Relaxed structures: ScHfGa6

One point defect at a time was put into ScHfGa6: Ga vacancy (next to 8 Ga and 4 Sc); Ga vacancy (next to 8 Ga and 4 Hf); Ga vacancy (next to 8 Ga, 2 Hf and 2 Sc). The perfect cell has 32 atoms. Its lattice was held, and the atoms relaxed.

A neutral Ga vacancy (next to 8 Ga and 4 Sc) in ScHfGa6 (P4/mmm), 32-atom cell, relaxed in r2SCAN:
{"group": "I4/mmm", "cell": {"a": 8.137, "c": 16.242}, "sites": [["Ga", "2b", 0, 0, 0.5], ["Ga", "4c", 0, 0.5, 0], ["Ga", "4d", 0, 0.5, 0.25], ["Ga", "4e", 0, 0, 0.2521], ["Ga", "16n", 0, 0.2411, 0.1218], ["Ga", "16n", 0, 0.2521, 0.3756], ["Hf", "8f", 0.25, 0.25, 0.25], ["Sc", "8h", 0.2481, 0.2481, 0.5]]}

A neutral Ga vacancy (next to 8 Ga and 4 Sc) in ScHfGa6 (P4/mmm), 32-atom cell, relaxed in PBEsol:
{"group": "I4/mmm", "cell": {"a": 8.089, "c": 16.169}, "sites": [["Ga", "2a", 0, 0, 0], ["Ga", "4c", 0, 0.5, 0], ["Ga", "4d", 0, 0.5, 0.25], ["Ga", "4e", 0, 0, 0.2478], ["Ga", "16n", 0, 0.2414, 0.3785], ["Ga", "16n", 0, 0.2523, 0.1243], ["Hf", "8f", 0.25, 0.25, 0.25], ["Sc", "8h", 0.2479, 0.2479, 0]]}

A neutral Ga vacancy (next to 8 Ga and 4 Hf) in ScHfGa6 (P4/mmm), 32-atom cell, relaxed in r2SCAN:
{"group": "I4/mmm", "cell": {"a": 8.137, "c": 16.242}, "sites": [["Ga", "2a", 0, 0, 0], ["Ga", "4c", 0, 0.5, 0], ["Ga", "4d", 0, 0.5, 0.25], ["Ga", "4e", 0, 0, 0.2492], ["Ga", "16n", 0, 0.2402, 0.3794], ["Ga", "16n", 0, 0.2541, 0.1267], ["Hf", "8h", 0.2446, 0.2446, 0], ["Sc", "8f", 0.25, 0.25, 0.25]]}

A neutral Ga vacancy (next to 8 Ga and 4 Hf) in ScHfGa6 (P4/mmm), 32-atom cell, relaxed in PBEsol:
{"group": "I4/mmm", "cell": {"a": 8.089, "c": 16.169}, "sites": [["Ga", "2a", 0, 0, 0], ["Ga", "4c", 0, 0.5, 0], ["Ga", "4d", 0, 0.5, 0.25], ["Ga", "4e", 0, 0, 0.2489], ["Ga", "16n", 0, 0.2406, 0.3792], ["Ga", "16n", 0, 0.254, 0.1267], ["Hf", "8h", 0.2449, 0.2449, 0], ["Sc", "8f", 0.25, 0.25, 0.25]]}

A neutral Ga vacancy (next to 8 Ga, 2 Hf and 2 Sc) in ScHfGa6 (P4/mmm), 32-atom cell, relaxed in r2SCAN:
{"group": "Imm2", "cell": {"a": 8.137, "b": 8.137, "c": 16.242}, "sites": [["Ga", "2a", 0, 0, 0.1275], ["Ga", "2a", 0, 0, 0.624], ["Ga", "2a", 0, 0, 0.8741], ["Ga", "2b", 0, 0.5, 0.129], ["Ga", "2b", 0, 0.5, 0.3749], ["Ga", "2b", 0, 0.5, 0.6224], ["Ga", "2b", 0, 0.5, 0.874], ["Ga", "4d", 0, 0.2403, 0.4949], ["Ga", "4d", 0, 0.2433, 0.2539], ["Ga", "4d", 0, 0.248, 0.9987], ["Ga", "4d", 0, 0.2491, 0.7506], ["Ga", "8e", 0.2397, 0.2426, 0.3748], ["Ga", "8e", 0.2491, 0.2498, 0.6255], ["Hf", "4c", 0.2428, 0.5, 0.0023], ["Hf", "4c", 0.2494, 0, 0.0001], ["Sc", "4c", 0.2453, 0.5, 0.7484], ["Sc", "4c", 0.2499, 0, 0.7505]]}

A neutral Ga vacancy (next to 8 Ga, 2 Hf and 2 Sc) in ScHfGa6 (P4/mmm), 32-atom cell, relaxed in PBEsol:
{"group": "Imm2", "cell": {"a": 8.089, "b": 8.089, "c": 16.169}, "sites": [["Ga", "2a", 0, 0, 0.1272], ["Ga", "2a", 0, 0, 0.6245], ["Ga", "2a", 0, 0, 0.874], ["Ga", "2b", 0, 0.5, 0.129], ["Ga", "2b", 0, 0.5, 0.3746], ["Ga", "2b", 0, 0.5, 0.6227], ["Ga", "2b", 0, 0.5, 0.874], ["Ga", "4d", 0, 0.2399, 0.495], ["Ga", "4d", 0, 0.2428, 0.2537], ["Ga", "4d", 0, 0.248, 0.9987], ["Ga", "4d", 0, 0.2491, 0.7508], ["Ga", "8e", 0.24, 0.2421, 0.3747], ["Ga", "8e", 0.2492, 0.2499, 0.6256], ["Hf", "4c", 0.2431, 0.5, 0.0024], ["Hf", "4c", 0.2499, 0, 0.9999], ["Sc", "4c", 0.2453, 0.5, 0.7483], ["Sc", "4c", 0.2499, 0.5, 0.2505]]}
